CsLiHgSe2 (I-4m2)

The starting structure is a calculated one from the Alexandria database (agm002342850).

The geometry is from HSE06 (VASP, 520 eV cutoff) under symmetry constraints. Single-point runs followed with RPA@r2SCAN (VASP). Values from r2SCAN (VASP) follow a separate relaxation.

Computing times, on virtual CPUs of a shared AMD EPYC server
Method | k-points | One run
HSE06 (VASP) | 5×5×5 | not given
r2SCAN (VASP) | 6×6×6 | not given
mTASK (VASP) | 6×6×6 | not given
rSCAN (GPAW) | 6×6×6 | 3.2 min on 4 CPUs
DD-r2SCANH (VASP) | 3×3×3 | not given
RPA@r2SCAN (VASP) | n/a | not given
One run is the wall time to compute the 5-atom cell from scratch, at fixed geometry with those k-points, plus any analysis of its bands, orbitals and charges, which differs between methods. One run of DD-r2SCANH (VASP) leaves out the run for its permittivity. Semilocal runs correct the energies, forces and stresses of HSE06 (VASP) for a coarse k-mesh, and a single run's time leaves them out. The RPA's time for a cell covers about twenty starts of its program, on the primitive cell and several k-meshes, which count as one run.

Spin-orbit coupling is left out of the properties listed below, though the crystal holds Hg. The RPA's numerical error is about 5 meV per atom in a crystal with a clear gap and 15 in one without, or at times three times that, so it doesn't resolve smaller differences.

The crystal is tetragonal (I-4m2). Its primitive cell in POSCAR format:
CsLiHgSe2
1.0
0 -4.4133 0
-4.4133 0 0
2.2066 -2.2066 -7.4516
Li Se Cs Hg
1 2 1 1
Direct
0.25 0.25 0.5
0.3533 0.6467 0.2934
0.6467 0.3533 0.7066
0 0 0
0.75 0.75 0.5

Property | HSE06 | r2SCAN | RPA@r2SCAN
Band gap (eV) | 1.77 | 1.29 | n/a
Formation energy (eV/atom) | −1.017 | −1.058 | −1.050
Volume per atom (Å³) | 29.03 | 28.87 | n/a
Harmonic-mean electron mass (m_e) | n/a | 0.186 | n/a
Harmonic-mean hole mass (m_e) | n/a | 0.47 | n/a

In HSE06 the gap is direct; the valence edge is mainly Se p; the conduction edge is mainly Hg s and Se p. mTASK in the program VASP disagrees on the harmonic-mean hole mass, giving 0.83 m_e. LDA in the program Quantum ESPRESSO disagrees on the volume per atom, giving 25.98 Å³.

At 0 K, PBEsol in the program VASP finds no imaginary vibration at the zone centre.